Relaxed structures: C34H42N6NiS4

Hydrostatic pressure was applied to C34H42N6NiS4. The atoms and the lattice relaxed at each pressure.

C34H42N6NiS4 (P-1), relaxed in rev-vdW-DF2 (VASP):
{"group": "P-1", "cell": {"a": 7.076, "b": 8.185, "c": 15.829, "alpha": 91.52, "beta": 90.79, "gamma": 108.85}, "sites": [["C", "2i", 0.1508, 0.7588, 0.3579], ["C", "2i", 0.1698, 0.8966, 0.3033], ["C", "2i", 0.188, 0.8478, 0.6358], ["C", "2i", 0.1934, 0.6366, 0.7434], ["C", "2i", 0.1944, 0.3939, 0.0351], ["C", "2i", 0.2067, 0.1448, 0.938], ["C", "2i", 0.2089, 0.895, 0.8404], ["C", "2i", 0.2693, 0.4976, 0.1174], ["C", "2i", 0.273, 0.9516, 0.57], ["C", "2i", 0.2796, 0.7394, 0.8251], ["C", "2i", 0.2836, 0.2489, 0.0201], ["C", "2i", 0.29, 0.6723, 0.361], ["C", "2i", 0.2929, 0.9981, 0.922], ["C", "2i", 0.444, 0.7237, 0.6343], ["C", "2i", 0.4523, 0.9446, 0.5345], ["C", "2i", 0.459, 0.7085, 0.3095], ["C", "2i", 0.4679, 0.1781, 0.4326], ["H", "2i", 0.0297, 0.3384, 0.0345], ["H", "2i", 0.0299, 0.6045, 0.7391], ["H", "2i", 0.0418, 0.0907, 0.939], ["H", "2i", 0.0439, 0.8511, 0.8412], ["H", "2i", 0.0503, 0.8506, 0.665], ["H", "2i", 0.1973, 0.0402, 0.5485], ["H", "2i", 0.1992, 0.5987, 0.1283], ["H", "2i", 0.2297, 0.5158, 0.7382], ["H", "2i", 0.2301, 0.4812, 0.9812], ["H", "2i", 0.2333, 0.6487, 0.8772], ["H", "2i", 0.2382, 0.4124, 0.172], ["H", "2i", 0.241, 0.2312, 0.8838], ["H", "2i", 0.25, 0.162, 0.0743], ["H", "2i", 0.2508, 0.9842, 0.7876], ["H", "2i", 0.2614, 0.9116, 0.9765], ["H", "2i", 0.3331, 0.1971, 0.4571], ["H", "2i", 0.4322, 0.5622, 0.1172], ["H", "2i", 0.4446, 0.7797, 0.824], ["H", "2i", 0.4485, 0.3042, 0.019], ["H", "2i", 0.4577, 0.0516, 0.9189], ["H", "2i", 0.4948, 0.3691, 0.3376], ["N", "2i", 0.1889, 0.0162, 0.2611], ["N", "2i", 0.2757, 0.7378, 0.6684], ["N", "2i", 0.3957, 0.2699, 0.7293], ["Ni", "1g", 0, 0.5, 0.5], ["S", "2i", 0.0511, 0.3012, 0.5753], ["S", "2i", 0.2642, 0.5104, 0.4325]]}

C34H42N6NiS4 (P-1), at 1.5 GPa, relaxed in rVV10 (VASP) (doubtful: two programs disagree under rVV10):
{"group": "P-1", "cell": {"a": 6.4, "b": 8.126, "c": 15.933, "alpha": 90.65, "beta": 92.2, "gamma": 110.73}, "sites": [["C", "2i", 0.135, 0.7473, 0.3489], ["C", "2i", 0.1515, 0.879, 0.2899], ["C", "2i", 0.1735, 0.3958, 0.0306], ["C", "2i", 0.176, 0.8445, 0.6414], ["C", "2i", 0.1952, 0.1489, 0.9361], ["C", "2i", 0.2031, 0.6387, 0.7509], ["C", "2i", 0.2131, 0.8994, 0.8423], ["C", "2i", 0.2572, 0.5054, 0.1118], ["C", "2i", 0.2581, 0.9471, 0.5732], ["C", "2i", 0.2801, 0.2569, 0.0176], ["C", "2i", 0.2957, 0.6692, 0.3536], ["C", "2i", 0.301, 0.7493, 0.8308], ["C", "2i", 0.3069, 0.0132, 0.9215], ["C", "2i", 0.4397, 0.1631, 0.4276], ["C", "2i", 0.456, 0.9474, 0.5367], ["C", "2i", 0.4716, 0.704, 0.2981], ["C", "2i", 0.4746, 0.74, 0.6418], ["H", "2i", 0.0094, 0.6693, 0.9706], ["H", "2i", 0.0127, 0.0815, 0.9369], ["H", "2i", 0.0201, 0.5959, 0.7469], ["H", "2i", 0.025, 0.8413, 0.6713], ["H", "2i", 0.0296, 0.8455, 0.843], ["H", "2i", 0.1676, 0.0296, 0.5507], ["H", "2i", 0.1737, 0.6009, 0.1218], ["H", "2i", 0.2073, 0.4829, 0.9764], ["H", "2i", 0.223, 0.2368, 0.8824], ["H", "2i", 0.2302, 0.42, 0.1665], ["H", "2i", 0.2471, 0.1686, 0.0714], ["H", "2i", 0.2504, 0.5218, 0.7468], ["H", "2i", 0.2522, 0.9862, 0.7883], ["H", "2i", 0.2564, 0.6594, 0.8836], ["H", "2i", 0.2861, 0.929, 0.9767], ["H", "2i", 0.2894, 0.1745, 0.4524], ["H", "2i", 0.4375, 0.5793, 0.1118], ["H", "2i", 0.4475, 0.3441, 0.3281], ["H", "2i", 0.4631, 0.3214, 0.0177], ["H", "2i", 0.4846, 0.7996, 0.8295], ["H", "2i", 0.4887, 0.0812, 0.9169], ["N", "2i", 0.1808, 0.9965, 0.2441], ["N", "2i", 0.285, 0.743, 0.6752], ["N", "2i", 0.3752, 0.2772, 0.7436], ["Ni", "1g", 0, 0.5, 0.5], ["S", "2i", 0.0798, 0.313, 0.5808], ["S", "2i", 0.2933, 0.5218, 0.4318]]}

C34H42N6NiS4 (P-1), at 3 GPa, relaxed in BEEF-vdW (VASP):
{"group": "P-1", "cell": {"a": 6.479, "b": 8.135, "c": 15.992, "alpha": 91.19, "beta": 91.97, "gamma": 109.97}, "sites": [["C", "2i", 0.1359, 0.7431, 0.3509], ["C", "2i", 0.1506, 0.8698, 0.2903], ["C", "2i", 0.1733, 0.3927, 0.0312], ["C", "2i", 0.1783, 0.8441, 0.6384], ["C", "2i", 0.2002, 0.1505, 0.9349], ["C", "2i", 0.2072, 0.6431, 0.748], ["C", "2i", 0.2211, 0.904, 0.8397], ["C", "2i", 0.2533, 0.4998, 0.1127], ["C", "2i", 0.2591, 0.9458, 0.5713], ["C", "2i", 0.2811, 0.2554, 0.0168], ["C", "2i", 0.2947, 0.6652, 0.3567], ["C", "2i", 0.3052, 0.752, 0.8276], ["C", "2i", 0.3132, 0.0166, 0.9187], ["C", "2i", 0.4385, 0.1597, 0.4273], ["C", "2i", 0.4563, 0.9479, 0.5362], ["C", "2i", 0.4678, 0.6982, 0.3016], ["C", "2i", 0.4772, 0.7446, 0.6411], ["H", "2i", 0.0047, 0.6718, 0.9704], ["H", "2i", 0.0226, 0.0837, 0.9357], ["H", "2i", 0.0282, 0.8395, 0.6669], ["H", "2i", 0.029, 0.604, 0.7442], ["H", "2i", 0.0421, 0.8531, 0.8404], ["H", "2i", 0.168, 0.0257, 0.5485], ["H", "2i", 0.1694, 0.594, 0.1236], ["H", "2i", 0.2061, 0.4799, 0.9784], ["H", "2i", 0.2252, 0.2387, 0.8827], ["H", "2i", 0.2282, 0.4144, 0.1661], ["H", "2i", 0.2498, 0.167, 0.0692], ["H", "2i", 0.2521, 0.5262, 0.7434], ["H", "2i", 0.2606, 0.6631, 0.8794], ["H", "2i", 0.261, 0.989, 0.7864], ["H", "2i", 0.2889, 0.1693, 0.4506], ["H", "2i", 0.295, 0.933, 0.9727], ["H", "2i", 0.4285, 0.5727, 0.1128], ["H", "2i", 0.444, 0.3362, 0.3282], ["H", "2i", 0.4593, 0.3191, 0.017], ["H", "2i", 0.4841, 0.7985, 0.8261], ["H", "2i", 0.4901, 0.0839, 0.9135], ["N", "2i", 0.1779, 0.9815, 0.2427], ["N", "2i", 0.2878, 0.7456, 0.673], ["N", "2i", 0.3828, 0.2834, 0.7406], ["Ni", "1g", 0, 0.5, 0.5], ["S", "2i", 0.0745, 0.3129, 0.58], ["S", "2i", 0.2913, 0.521, 0.4343]]}

C34H42N6NiS4 (P-1), at 3 GPa, relaxed in r2SCAN+rVV10 (our DFT code):
{"group": "P-1", "cell": {"a": 6.18, "b": 7.996, "c": 15.826, "alpha": 90.72, "beta": 92.49, "gamma": 111.04}, "sites": [["C", "2i", 0.1309, 0.7462, 0.3491], ["C", "2i", 0.147, 0.8757, 0.2882], ["C", "2i", 0.1679, 0.842, 0.641], ["C", "2i", 0.1682, 0.3917, 0.0311], ["C", "2i", 0.1933, 0.1471, 0.9353], ["C", "2i", 0.1966, 0.6342, 0.7495], ["C", "2i", 0.2109, 0.8962, 0.841], ["C", "2i", 0.2515, 0.9456, 0.5729], ["C", "2i", 0.2573, 0.5033, 0.1121], ["C", "2i", 0.2839, 0.2566, 0.0167], ["C", "2i", 0.2983, 0.6702, 0.3543], ["C", "2i", 0.3, 0.7444, 0.8297], ["C", "2i", 0.3141, 0.0154, 0.9186], ["C", "2i", 0.4338, 0.1608, 0.4266], ["C", "2i", 0.4556, 0.9473, 0.537], ["C", "2i", 0.4758, 0.705, 0.2974], ["C", "2i", 0.4782, 0.7414, 0.6428], ["H", "2i", 0.0064, 0.0744, 0.938], ["H", "2i", 0.0081, 0.5922, 0.7451], ["H", "2i", 0.0115, 0.8366, 0.6708], ["H", "2i", 0.0196, 0.679, 0.9692], ["H", "2i", 0.0221, 0.8412, 0.8433], ["H", "2i", 0.1572, 0.0277, 0.5499], ["H", "2i", 0.1678, 0.5966, 0.124], ["H", "2i", 0.1962, 0.4792, 0.9769], ["H", "2i", 0.2128, 0.2356, 0.8818], ["H", "2i", 0.2378, 0.4169, 0.1665], ["H", "2i", 0.2437, 0.5157, 0.7444], ["H", "2i", 0.2467, 0.9813, 0.7861], ["H", "2i", 0.2536, 0.653, 0.8822], ["H", "2i", 0.2567, 0.1673, 0.0703], ["H", "2i", 0.278, 0.1705, 0.451], ["H", "2i", 0.3033, 0.9327, 0.9741], ["H", "2i", 0.4403, 0.3415, 0.326], ["H", "2i", 0.4419, 0.582, 0.1106], ["H", "2i", 0.4719, 0.3259, 0.0155], ["H", "2i", 0.4891, 0.7949, 0.8282], ["H", "2i", 0.4998, 0.0888, 0.9112], ["N", "2i", 0.1811, 0.9902, 0.2404], ["N", "2i", 0.2816, 0.7416, 0.675], ["N", "2i", 0.3718, 0.2757, 0.7462], ["Ni", "1g", 0, 0.5, 0.5], ["S", "2i", 0.0878, 0.317, 0.5803], ["S", "2i", 0.2991, 0.5243, 0.4329]]}
